Relaxed structures: C6H6BrN

Hydrostatic pressure was applied to C6H6BrN. The atoms and the lattice relaxed at each pressure.

C6H6BrN (P21/m), relaxed in HSE06+D3(BJ):
{"group": "P2_1/m", "cell": {"a": 6.087, "b": 6.58, "c": 7.815, "beta": 92.88}, "sites": [["Br", "2e", 0.2838, 0.25, 0.0342], ["C", "2e", 0.1668, 0.75, 0.2905], ["C", "2e", 0.1883, 0.75, 0.6133], ["C", "2e", 0.2933, 0.75, 0.459], ["C", "2e", 0.3111, 0.75, 0.7669], ["C", "2e", 0.4621, 0.25, 0.2417], ["C", "2e", 0.4788, 0.25, 0.5311], ["H", "2e", 0.0098, 0.75, 0.6136], ["H", "2e", 0.2334, 0.75, 0.8881], ["H", "2e", 0.2772, 0.75, 0.1852], ["H", "2e", 0.3879, 0.25, 0.647], ["H", "4f", 0.062, 0.6158, 0.2778], ["N", "2e", 0.3582, 0.25, 0.384]]}

C6H6BrN (P21/m), at 1.5 GPa, relaxed in r2SCAN+D3(BJ):
{"group": "P2_1/m", "cell": {"a": 5.948, "b": 6.129, "c": 7.614, "beta": 92.51}, "sites": [["Br", "2e", 0.2826, 0.25, 0.0282], ["C", "2e", 0.1566, 0.75, 0.2792], ["C", "2e", 0.1777, 0.75, 0.6098], ["C", "2e", 0.2861, 0.75, 0.4512], ["C", "2e", 0.3018, 0.75, 0.7678], ["C", "2e", 0.466, 0.25, 0.2418], ["C", "2e", 0.4806, 0.25, 0.5395], ["H", "2e", 0.0051, 0.25, 0.3902], ["H", "2e", 0.2211, 0.75, 0.892], ["H", "2e", 0.2693, 0.75, 0.1705], ["H", "2e", 0.3863, 0.25, 0.6584], ["H", "4f", 0.0492, 0.606, 0.267], ["N", "2e", 0.3586, 0.25, 0.3879]]}

C6H6BrN (P21/m), at 1.5 GPa, relaxed in rVV10:
{"group": "P2_1/m", "cell": {"a": 5.967, "b": 6.158, "c": 7.587, "beta": 91.84}, "sites": [["Br", "2e", 0.2815, 0.25, 0.0266], ["C", "2e", 0.1518, 0.75, 0.2786], ["C", "2e", 0.1748, 0.75, 0.6122], ["C", "2e", 0.2828, 0.75, 0.4507], ["C", "2e", 0.3, 0.75, 0.7703], ["C", "2e", 0.4674, 0.25, 0.2421], ["C", "2e", 0.4834, 0.25, 0.543], ["H", "2e", 0.0086, 0.25, 0.3861], ["H", "2e", 0.2192, 0.75, 0.8966], ["H", "2e", 0.2643, 0.75, 0.1672], ["H", "2e", 0.3894, 0.25, 0.6642], ["H", "4f", 0.044, 0.6056, 0.2674], ["N", "2e", 0.3601, 0.25, 0.391]]}

C6H6BrN (P21/m), at 1.5 GPa, relaxed in HSE06+D3(BJ):
{"group": "P2_1/m", "cell": {"a": 5.935, "b": 6.19, "c": 7.596, "beta": 92.48}, "sites": [["Br", "2e", 0.2865, 0.25, 0.0275], ["C", "2e", 0.1582, 0.75, 0.279], ["C", "2e", 0.1766, 0.75, 0.6099], ["C", "2e", 0.286, 0.75, 0.4517], ["C", "2e", 0.2999, 0.75, 0.7682], ["C", "2e", 0.4678, 0.25, 0.2401], ["C", "2e", 0.4808, 0.25, 0.5378], ["H", "2e", 0.0065, 0.25, 0.3905], ["H", "2e", 0.2181, 0.75, 0.8923], ["H", "2e", 0.2725, 0.75, 0.171], ["H", "2e", 0.3859, 0.25, 0.6565], ["H", "4f", 0.051, 0.6074, 0.266], ["N", "2e", 0.36, 0.25, 0.3862]]}

C6H6BrN (P21/m), at 3 GPa, relaxed in r2SCAN+D3(BJ):
{"group": "P2_1/m", "cell": {"a": 5.861, "b": 5.942, "c": 7.5, "beta": 92.1}, "sites": [["Br", "2e", 0.2843, 0.25, 0.0253], ["C", "2e", 0.153, 0.75, 0.2734], ["C", "2e", 0.1717, 0.75, 0.6081], ["C", "2e", 0.2831, 0.75, 0.4474], ["C", "2e", 0.2957, 0.75, 0.7685], ["C", "2e", 0.469, 0.25, 0.2412], ["C", "2e", 0.4806, 0.25, 0.5433], ["H", "2e", 0.0138, 0.25, 0.3923], ["H", "2e", 0.2121, 0.75, 0.8942], ["H", "2e", 0.2683, 0.75, 0.1632], ["H", "2e", 0.3835, 0.25, 0.6636], ["H", "4f", 0.0443, 0.6016, 0.2613], ["N", "2e", 0.3591, 0.25, 0.3895]]}

C6H6BrN (P21/m), at 3 GPa, relaxed in rVV10:
{"group": "P2_1/m", "cell": {"a": 5.886, "b": 5.978, "c": 7.487, "beta": 91.45}, "sites": [["Br", "2e", 0.2827, 0.25, 0.0247], ["C", "2e", 0.1486, 0.75, 0.2733], ["C", "2e", 0.1696, 0.75, 0.6104], ["C", "2e", 0.2802, 0.75, 0.447], ["C", "2e", 0.2948, 0.75, 0.7705], ["C", "2e", 0.4697, 0.25, 0.2421], ["C", "2e", 0.4831, 0.25, 0.5469], ["H", "2e", 0.0161, 0.25, 0.3882], ["H", "2e", 0.2114, 0.75, 0.8982], ["H", "2e", 0.2632, 0.75, 0.1605], ["H", "2e", 0.3867, 0.25, 0.6694], ["H", "4f", 0.0394, 0.6014, 0.2624], ["N", "2e", 0.3602, 0.25, 0.3929]]}

C6H6BrN (P21/m), at 3 GPa, relaxed in HSE06+D3(BJ):
{"group": "P2_1/m", "cell": {"a": 5.848, "b": 5.986, "c": 7.472, "beta": 92.07}, "sites": [["Br", "2e", 0.2869, 0.25, 0.0251], ["C", "2e", 0.1533, 0.75, 0.2731], ["C", "2e", 0.1706, 0.75, 0.6084], ["C", "2e", 0.2824, 0.75, 0.4477], ["C", "2e", 0.2944, 0.75, 0.769], ["C", "2e", 0.4701, 0.25, 0.2399], ["C", "2e", 0.4813, 0.25, 0.5424], ["H", "2e", 0.0151, 0.25, 0.392], ["H", "2e", 0.2102, 0.75, 0.8949], ["H", "2e", 0.2697, 0.75, 0.1631], ["H", "2e", 0.3841, 0.25, 0.6631], ["H", "4f", 0.0447, 0.6026, 0.2605], ["N", "2e", 0.3603, 0.25, 0.3886]]}

C6H6BrN (P21/m), at 6 GPa, relaxed in r2SCAN+D3(BJ):
{"group": "P2_1/m", "cell": {"a": 5.743, "b": 5.694, "c": 7.368, "beta": 91.95}, "sites": [["Br", "2e", 0.2899, 0.25, 0.0204], ["C", "2e", 0.1492, 0.75, 0.2638], ["C", "2e", 0.1622, 0.75, 0.6029], ["C", "2e", 0.2789, 0.75, 0.441], ["C", "2e", 0.2844, 0.75, 0.7675], ["C", "2e", 0.4757, 0.25, 0.2397], ["C", "2e", 0.4806, 0.25, 0.5472], ["H", "2e", 0.027, 0.25, 0.3994], ["H", "2e", 0.1955, 0.75, 0.8938], ["H", "2e", 0.2685, 0.75, 0.1529], ["H", "2e", 0.3783, 0.25, 0.6679], ["H", "4f", 0.0387, 0.5952, 0.251], ["N", "2e", 0.3613, 0.25, 0.3895]]}

C6H6BrN (P21/m), at 6 GPa, relaxed in rVV10:
{"group": "P2_1/m", "cell": {"a": 5.775, "b": 5.738, "c": 7.364, "beta": 91.16}, "sites": [["Br", "2e", 0.2873, 0.25, 0.0211], ["C", "2e", 0.1446, 0.75, 0.2649], ["C", "2e", 0.1611, 0.75, 0.6062], ["C", "2e", 0.2762, 0.75, 0.4413], ["C", "2e", 0.2849, 0.75, 0.7698], ["C", "2e", 0.4754, 0.25, 0.2412], ["C", "2e", 0.4831, 0.25, 0.5512], ["H", "2e", 0.0281, 0.25, 0.394], ["H", "2e", 0.1968, 0.75, 0.8983], ["H", "2e", 0.2628, 0.75, 0.1511], ["H", "2e", 0.3822, 0.25, 0.6744], ["H", "4f", 0.0337, 0.5954, 0.2537], ["N", "2e", 0.3621, 0.25, 0.3939]]}

C6H6BrN (P21/m), at 6 GPa, relaxed in HSE06+D3(BJ):
{"group": "P2_1/m", "cell": {"a": 5.731, "b": 5.717, "c": 7.332, "beta": 91.84}, "sites": [["Br", "2e", 0.2909, 0.25, 0.0211], ["C", "2e", 0.1484, 0.75, 0.2635], ["C", "2e", 0.1613, 0.75, 0.6037], ["C", "2e", 0.2776, 0.75, 0.4412], ["C", "2e", 0.2841, 0.75, 0.7682], ["C", "2e", 0.4759, 0.25, 0.239], ["C", "2e", 0.4818, 0.25, 0.5474], ["H", "2e", 0.0281, 0.25, 0.398], ["H", "2e", 0.1952, 0.75, 0.8953], ["H", "2e", 0.2686, 0.75, 0.1524], ["H", "2e", 0.3802, 0.25, 0.669], ["H", "4f", 0.0379, 0.5959, 0.2505], ["N", "2e", 0.3623, 0.25, 0.3899]]}
